Trigonal InAlNSb from first principles

The starting structure is that of InN (F-43m), with half of the In replaced by Al and half of the N replaced by Sb in one ordered arrangement.

GPAW relaxed the cell in LDA, with GPAW's LDA PAW data sets, plane waves to 850 eV, Gaussian smearing of 0.1 eV. A copy was also relaxed with the machine-learned potential PET-OMAD-S.

Computing times, on virtual CPUs of a shared server
Method | k-points | One run
LDA (GPAW) | 11×11×11 | 6 min on 6 CPUs
PET-OMAD-S | n/a | under 1 s on 1 CPU
One run is the wall time to compute the 4-atom cell from scratch, at fixed geometry with those k-points, plus any analysis of its bands, orbitals and charges, which differs between methods.

The density of states is a broadened average over interpolated bands, and can be 20% or more from the value at the Fermi level itself. The Fermi velocity is from interpolated bands, which at times puts it 10 to 20% too low.

Formation energy (eV/atom): LDA gives −0.086, PET-OMAD-S gives −0.018
Volume per atom (Å³): LDA gives 20.62, PET-OMAD-S gives 21.36
Bulk modulus (GPa): PET-OMAD-S gives 71
Density of states at E_F (states/eV per atom): LDA gives 0.25
Shear modulus (GPa): PET-OMAD-S gives 24
Debye temperature from elasticity (K): PET-OMAD-S gives 252
Highest phonon at Γ (cm⁻¹): PET-OMAD-S gives 671
Mean Fermi velocity (10⁵ m/s): LDA gives 4.0

It has no band gap in LDA. With 15×15×15 k-points in place of 11×11×11, LDA gives a mean Fermi velocity of 4.9 × 10⁵ m/s.

At 0 K, local-orbital PBE in the program SIESTA finds no imaginary vibration at the zone centre.

The crystal is trigonal (R3m). Its primitive cell in fractional coordinates:
a, b, c = 3.832, 3.832, 6.853 Å; α, β, γ = 106.23°, 106.23°, 60°
N 0.8807 0.8807 0.642
Al 0.9757 0.9757 0.9272
In 0.5185 0.5185 0.5554
Sb 0.3752 0.3752 0.1255